Relaxed structures: Ni2AsBi

Biaxial strain was applied to Ni2AsBi in the (0001) plane. Positive strain is tensile. Indices refer to the conventional cell of the ordered crystal (P-6m2). The atoms and the rest of the lattice relaxed, so that the only stress is the imposed one.

Ni2AsBi (P-6m2), -1.5% biaxial strain in the (0001) plane, relaxed in PBEsol (GPAW):
{"group": "P-6m2", "cell": {"a": 3.755, "c": 5.327}, "sites": [["As", "1a", 0, 0, 0], ["Bi", "1d", "1/3", "2/3", 0.5], ["Ni", "2i", "2/3", "1/3", 0.2237]]}

Ni2AsBi (P-6m2), -0.75% biaxial strain in the (0001) plane, relaxed in PBEsol (GPAW):
{"group": "P-6m2", "cell": {"a": 3.784, "c": 5.263}, "sites": [["As", "1a", 0, 0, 0], ["Bi", "1d", "1/3", "2/3", 0.5], ["Ni", "2i", "2/3", "1/3", 0.2259]]}

Ni2AsBi (P-6m2), +0.75% biaxial strain in the (0001) plane, relaxed in PBEsol (GPAW):
{"group": "P-6m2", "cell": {"a": 3.841, "c": 5.148}, "sites": [["As", "1a", 0, 0, 0], ["Bi", "1d", "1/3", "2/3", 0.5], ["Ni", "2i", "2/3", "1/3", 0.2299]]}

Ni2AsBi (P-6m2), +1.5% biaxial strain in the (0001) plane, relaxed in PBEsol (GPAW):
{"group": "P-6m2", "cell": {"a": 3.87, "c": 5.096}, "sites": [["As", "1a", 0, 0, 0], ["Bi", "1d", "1/3", "2/3", 0.5], ["Ni", "2i", "2/3", "1/3", 0.2315]]}

Ni2AsBi (P-6m2), +1.5% biaxial strain in the (0001) plane, other dimensions held, relaxed in PBEsol (GPAW):
{"group": "P-6m2", "cell": {"a": 3.87, "c": 5.204}, "sites": [["As", "1a", 0, 0, 0], ["Bi", "1d", "1/3", "2/3", 0.5], ["Ni", "2i", "2/3", "1/3", 0.229]]}
